Relaxed structures: W

In pure W, every W atom was replaced by Ti, Nb or Ta. Each began in the structure of W, and the atoms and the lattice relaxed within its symmetry.

W (Pm-3n), relaxed in PBEsol (GPAW):
{"group": "Pm-3n", "cell": {"a": 5.032}, "sites": [["W", "2a", 0, 0, 0], ["W", "6c", 0, 0.5, 0.25]]}

W (Pm-3n), relaxed in AM05 (VASP):
{"group": "Pm-3n", "cell": {"a": 5.003}, "sites": [["W", "2a", 0, 0, 0], ["W", "6c", 0, 0.5, 0.25]]}

W (Pm-3n), relaxed in mBEEF (VASP):
{"group": "Pm-3n", "cell": {"a": 5.003}, "sites": [["W", "2a", 0, 0, 0], ["W", "6c", 0, 0.5, 0.25]]}

Ti (Pm-3n), spin-polarized, unstable to distortion according to a learned potential, relaxed in AM05 (VASP):
{"group": "Pm-3n", "cell": {"a": 5.116}, "sites": [["Ti", "2a", 0, 0, 0], ["Ti", "6c", 0, 0.5, 0.25]]}

Nb (Pm-3n), relaxed in AM05 (VASP):
{"group": "Pm-3n", "cell": {"a": 5.253}, "sites": [["Nb", "2a", 0, 0, 0], ["Nb", "6c", 0, 0.5, 0.25]]}

Nb (Pm-3n), relaxed in mBEEF (VASP):
{"group": "Pm-3n", "cell": {"a": 5.238}, "sites": [["Nb", "2a", 0, 0, 0], ["Nb", "6c", 0, 0.5, 0.25]]}

Ta (Pm-3n), relaxed in AM05 (VASP):
{"group": "Pm-3n", "cell": {"a": 5.248}, "sites": [["Ta", "2a", 0, 0, 0], ["Ta", "6c", 0, 0.5, 0.25]]}

Ta (Pm-3n), relaxed in mBEEF (VASP):
{"group": "Pm-3n", "cell": {"a": 5.217}, "sites": [["Ta", "2a", 0, 0, 0], ["Ta", "6c", 0, 0.5, 0.25]]}
